Trigonal Cd3P2 from first principles

This crystal was modelled from Mg3Sb2 (P-3m1) by replacing Sb by P, then replacing Mg by Cd.

How was it computed?
We optimised the atoms and lattice with plane-wave r2SCAN in VASP, keeping the symmetry. We then ran PBEsol+D3(BJ) (GPAW) on the result. For comparison we relaxed it with PBEsol (VASP) and the machine-learned potential PET-MAD-S 1.6.

Computing times, on virtual CPUs of a shared Intel Xeon server
Method | k-points | One run
r2SCAN (VASP) | 11×11×6 | not given
r2SCAN (GPAW) | 11×11×6 | 2 min on 6 CPUs
PBEsol (VASP) | 11×11×6 | not given
PBEsol+D3(BJ) (GPAW) | 11×11×6 | 1.8 min on 2 CPUs
r2SCAN+D3(BJ) (GPAW) | 11×11×6 | 3.6 min on 4 CPUs
PET-MAD-S 1.6 | n/a | under 1 s on 1 CPU
One run is the wall time to compute the 5-atom cell from scratch, at fixed geometry with those k-points, plus any analysis of its bands, orbitals and charges, which differs between methods.

A machine-learned potential finds that this structure, once disturbed, distorts and gains at least 57 meV per atom. The formation energy's elemental references include orthorhombic P. The density of states is a broadened average over interpolated bands, and can be 20% or more from the value at the Fermi level itself.

What does the calculation predict?
Formation energy (eV/atom): r2SCAN gives −0.040, PBEsol gives 0.043, PET-MAD-S 1.6 gives −0.058
Volume per atom (Å³): r2SCAN gives 21.52, PBEsol gives 20.80, PET-MAD-S 1.6 gives 21.44
Density of states at E_F (states/eV per atom): r2SCAN gives 0.11, PBEsol gives 0.19, PBEsol+D3(BJ) gives 0.20
Highest phonon at Γ (cm⁻¹): PBEsol gives 236, PET-MAD-S 1.6 gives 247

It has no band gap in r2SCAN.

What is known of its stability?
At 0 K, PBEsol finds almost no stiffness against one strain.

Where are the atoms?
data_Cd3P2
_symmetry_space_group_name_H-M 'P-3m1'
_symmetry_Int_Tables_number 164
_cell_length_a 4.233
_cell_length_b 4.233
_cell_length_c 6.932
_cell_angle_alpha 90
_cell_angle_beta 90
_cell_angle_gamma 120
loop_
_atom_site_label
_atom_site_fract_x
_atom_site_fract_y
_atom_site_fract_z
Cd1 0 0 0
Cd2 0.3333 0.6667 0.3654
P1 0.6667 0.3333 0.2269